Relaxed structures: TiSi3C4

In TiSi3C4, every Si atom was replaced by Ge or Sn. Each began in the structure of TiSi3C4, and the atoms and the lattice relaxed within its symmetry.

TiSi3C4 (P3m1), relaxed in LDA (VASP):
{"group": "P3m1", "cell": {"a": 3.106, "c": 10.329}, "sites": [["C", "1a", 0, 0, 0.737], ["C", "1b", "1/3", "2/3", 0.0138], ["C", "1b", "1/3", "2/3", 0.4972], ["C", "1c", "2/3", "1/3", 0.2545], ["Si", "1b", "1/3", "2/3", 0.1951], ["Si", "1b", "1/3", "2/3", 0.6812], ["Si", "1c", "2/3", "1/3", 0.438], ["Ti", "1a", 0, 0, 0.9351]]}

TiSi3C4 (P3m1), relaxed in TM (VASP):
{"group": "P3m1", "cell": {"a": 3.117, "c": 10.386}, "sites": [["C", "1a", 0, 0, 0.7355], ["C", "1b", "1/3", "2/3", 0.0159], ["C", "1b", "1/3", "2/3", 0.4966], ["C", "1c", "2/3", "1/3", 0.2551], ["Si", "1b", "1/3", "2/3", 0.1963], ["Si", "1b", "1/3", "2/3", 0.6797], ["Si", "1c", "2/3", "1/3", 0.4379], ["Ti", "1a", 0, 0, 0.9352]]}

TiGe3C4 (P3m1), relaxed in r2SCAN (our DFT code):
{"group": "P3m1", "cell": {"a": 3.249, "c": 10.723}, "sites": [["C", "1a", 0, 0, 0.7445], ["C", "1b", "1/3", "2/3", 0.006], ["C", "1b", "1/3", "2/3", 0.4987], ["C", "1c", "2/3", "1/3", 0.2522], ["Ge", "1b", "1/3", "2/3", 0.1905], ["Ge", "1b", "1/3", "2/3", 0.6849], ["Ge", "1c", "2/3", "1/3", 0.4382], ["Ti", "1a", 0, 0, 0.9371]]}

TiGe3C4 (P3m1), relaxed in PBEsol (our DFT code):
{"group": "P3m1", "cell": {"a": 3.242, "c": 10.702}, "sites": [["C", "1a", 0, 0, 0.745], ["C", "1b", "1/3", "2/3", 0.0055], ["C", "1b", "1/3", "2/3", 0.4989], ["C", "1c", "2/3", "1/3", 0.2521], ["Ge", "1b", "1/3", "2/3", 0.1902], ["Ge", "1b", "1/3", "2/3", 0.6854], ["Ge", "1c", "2/3", "1/3", 0.4383], ["Ti", "1a", 0, 0, 0.9368]]}

TiGe3C4 (P3m1), relaxed in LDA (VASP):
{"group": "P3m1", "cell": {"a": 3.22, "c": 10.631}, "sites": [["C", "1a", 0, 0, 0.7447], ["C", "1b", "1/3", "2/3", 0.0056], ["C", "1b", "1/3", "2/3", 0.499], ["C", "1c", "2/3", "1/3", 0.2521], ["Ge", "1b", "1/3", "2/3", 0.1902], ["Ge", "1b", "1/3", "2/3", 0.6855], ["Ge", "1c", "2/3", "1/3", 0.4383], ["Ti", "1a", 0, 0, 0.9365]]}

TiSn3C4 (P3m1), relaxed in PBEsol (our DFT code):
{"group": "P3m1", "cell": {"a": 3.512, "c": 11.354}, "sites": [["C", "1a", 0, 0, 0.7612], ["C", "1b", "1/3", "2/3", 0.5042], ["C", "1b", "1/3", "2/3", 0.986], ["C", "1c", "2/3", "1/3", 0.2468], ["Sn", "1b", "1/3", "2/3", 0.1796], ["Sn", "1b", "1/3", "2/3", 0.6969], ["Sn", "1c", "2/3", "1/3", 0.4388], ["Ti", "1a", 0, 0, 0.9385]]}

TiSn3C4 (P3m1), relaxed in LDA (VASP):
{"group": "P3m1", "cell": {"a": 3.489, "c": 11.274}, "sites": [["C", "1a", 0, 0, 0.7611], ["C", "1b", "1/3", "2/3", 0.5043], ["C", "1b", "1/3", "2/3", 0.986], ["C", "1c", "2/3", "1/3", 0.2467], ["Sn", "1b", "1/3", "2/3", 0.1795], ["Sn", "1b", "1/3", "2/3", 0.6971], ["Sn", "1c", "2/3", "1/3", 0.4388], ["Ti", "1a", 0, 0, 0.9385]]}

TiSn3C4 (P3m1), relaxed in TM (VASP):
{"group": "P3m1", "cell": {"a": 3.517, "c": 11.368}, "sites": [["C", "1a", 0, 0, 0.7605], ["C", "1b", "1/3", "2/3", 0.504], ["C", "1b", "1/3", "2/3", 0.9865], ["C", "1c", "2/3", "1/3", 0.2471], ["Sn", "1b", "1/3", "2/3", 0.18], ["Sn", "1b", "1/3", "2/3", 0.6962], ["Sn", "1c", "2/3", "1/3", 0.4389], ["Ti", "1a", 0, 0, 0.9388]]}

TiGe3C4 (P3m1), held on the lattice of TiSi3C4, relaxed in r2SCAN (our DFT code):
{"group": "P3m1", "cell": {"a": 3.126, "c": 10.398}, "sites": [["C", "1a", 0, 0, 0.7438], ["C", "1b", "1/3", "2/3", 0.0071], ["C", "1b", "1/3", "2/3", 0.4992], ["C", "1c", "2/3", "1/3", 0.2528], ["Ge", "1b", "1/3", "2/3", 0.1907], ["Ge", "1b", "1/3", "2/3", 0.6847], ["Ge", "1c", "2/3", "1/3", 0.4381], ["Ti", "1a", 0, 0, 0.9356]]}

TiGe3C4 (P3m1), held on the lattice of TiSi3C4, relaxed in PBEsol (our DFT code):
{"group": "P3m1", "cell": {"a": 3.121, "c": 10.38}, "sites": [["C", "1a", 0, 0, 0.7442], ["C", "1b", "1/3", "2/3", 0.0066], ["C", "1b", "1/3", "2/3", 0.4994], ["C", "1c", "2/3", "1/3", 0.2527], ["Ge", "1b", "1/3", "2/3", 0.1904], ["Ge", "1b", "1/3", "2/3", 0.6852], ["Ge", "1c", "2/3", "1/3", 0.4382], ["Ti", "1a", 0, 0, 0.9353]]}

TiGe3C4 (P3m1), held on the lattice of TiSi3C4, relaxed in LDA (VASP):
{"group": "P3m1", "cell": {"a": 3.106, "c": 10.329}, "sites": [["C", "1a", 0, 0, 0.7441], ["C", "1b", "1/3", "2/3", 0.0066], ["C", "1b", "1/3", "2/3", 0.4995], ["C", "1c", "2/3", "1/3", 0.2527], ["Ge", "1b", "1/3", "2/3", 0.1904], ["Ge", "1b", "1/3", "2/3", 0.6854], ["Ge", "1c", "2/3", "1/3", 0.4383], ["Ti", "1a", 0, 0, 0.935]]}
